Relaxed structures: HfO2

In HfO2, one Hf atom in 8 was replaced by Zr or La. All runs used one cell of 24 atoms, in which the atoms and the lattice relaxed.

La substituting for Hf in HfO2 (P42/nmc), 1 in 8, spin-polarized, relaxed in PBEsol (VASP):
{"group": "I-4", "cell": {"a": 7.266, "c": 10.543}, "sites": [["Hf", "2d", 0, 0.5, 0.75], ["Hf", "4e", 0, 0, 0.26], ["Hf", "8g", 0.2273, 0.7433, 0.986], ["La", "2c", 0, 0.5, 0.25], ["O", "8g", 0.0103, 0.2418, 0.4073], ["O", "8g", 0.0131, 0.2125, 0.1361], ["O", "8g", 0.0266, 0.2945, 0.906], ["O", "8g", 0.0439, 0.2465, 0.6648]]}
